Pb4Se5S (C2/m)

Pb4Se5S was derived from Sn4Se5S (C2/m) by replacing Sn by Pb.

Method
PBEsol: plane-wave DFT (GPAW), gave the structure
HSE06: hybrid DFT (VASP), at the PBEsol geometry
r2SCAN: meta-GGA DFT (VASP), relaxed for itself

Computing times, on virtual CPUs of a shared Intel Xeon server
Method | k-points | One run
PBEsol (GPAW) | 8×4×8 | 5.2 min on 8 CPUs
r2SCAN-L (VASP) | 8×4×8 | not given
r2SCAN (VASP) | 8×4×8 | not given
HSE06 (VASP) | 8×4×8 | not given
One run is the wall time to compute the 10-atom cell from scratch, at fixed geometry with those k-points, plus any analysis of its bands, orbitals and charges, which differs between methods. HSE06 (VASP) takes its exact exchange from every second k-point along each axis.

An atom moved by 1.1 Å as the cell relaxed, so its bonds may not be those that it was built with. The cell's proportions changed by 26% as it relaxed. The formation energy's elemental references include the S8 molecule. HSE06 tends to make a metal's bands too wide and its moments too large, so a GGA is often nearer to measurement. The density of states is a broadened average over interpolated bands, and can be 20% or more from the value at the Fermi level itself.

Structure
data_Pb4Se5S
_symmetry_space_group_name_H-M 'C2/m'
_symmetry_Int_Tables_number 12
_cell_length_a 17.932
_cell_length_b 4.221
_cell_length_c 8.114
_cell_angle_alpha 90
_cell_angle_beta 114.84
_cell_angle_gamma 90
loop_
_atom_site_label
_atom_site_fract_x
_atom_site_fract_y
_atom_site_fract_z
S1 0 0 0.5
Se1 0 0 0
Se2 0.6449 0 0.333
Se3 0.2661 0 0.0885
Pb1 0.1706 0 0.5784
Pb2 0.4671 0 0.212

Properties
Property | PBEsol | HSE06 | r2SCAN
Formation energy (eV/atom) | −0.283 | n/a | −0.398
Volume per atom (Å³) | 27.87 | n/a | 30.75
Density of states at E_F (states/eV per atom) | 0.34 | 0.23 | 0.19

It has no band gap in PBEsol, and the states at the Fermi level are mainly Se p. It has none in HSE06 either. The machine-learned potential MACE-MPA-0 has no result, as it relaxes the crystal to another structure.